Tetragonal Sr5OSe4 from first principles

Sr5OSe4 was derived from Pb5OS4 (I4/mmm; itself made from PbS by substitution) by replacing Pb by Ca, then replacing S by Se, then replacing Ca by Sn, then replacing Sn by Sr.

The geometry is from PBEsol (VASP, 520 eV cutoff) under symmetry constraints. Values from the machine-learned potential MACE-MPA-0 follow a separate relaxation.

Computing times, on virtual CPUs of a shared server
Method | k-points | One run
PBEsol (VASP) | 5×5×5 | 4 min on 1 CPU
MACE-MPA-0 | n/a | under 1 s on 1 CPU
One run is the wall time to compute the 10-atom cell from scratch, at fixed geometry with those k-points, plus any analysis of its bands, orbitals and charges, which differs between methods.

A machine-learned potential finds that this structure, once disturbed, distorts and gains at least 44 meV per atom.

Band gap (eV): PBEsol gives 1.72
Formation energy (eV/atom): PBEsol gives −2.091, MACE-MPA-0 gives −2.116
Volume per atom (Å³): PBEsol gives 27.64, MACE-MPA-0 gives 28.98
Bulk modulus (GPa): MACE-MPA-0 gives 47

In PBEsol the gap is nearly direct; the valence edge is mainly Se p; the conduction edge is mainly Sr d.

At 0 K, MACE-MPA-0 finds it unstable, with imaginary vibration at the zone centre (down to 133i cm⁻¹).

The crystal is tetragonal (I4/mmm). Its primitive cell in JSON:
{"lattice_angstrom": [[0.0, -4.3064, 0.0], [-4.3064, 0.0, 0.0], [2.1532, -2.1532, -14.9051]], "species": ["O", "Se", "Se", "Se", "Se", "Sr", "Sr", "Sr", "Sr", "Sr"], "fractional": [[0.5, 0.5, 0.0], [0.903, 0.097, 0.1939], [0.3043, 0.6957, 0.3914], [0.6957, 0.3043, 0.6086], [0.097, 0.903, 0.8061], [0.5863, 0.4137, 0.8274], [0.0, 0.0, 0.0], [0.4137, 0.5863, 0.1726], [0.8003, 0.1997, 0.3993], [0.1997, 0.8003, 0.6007]]}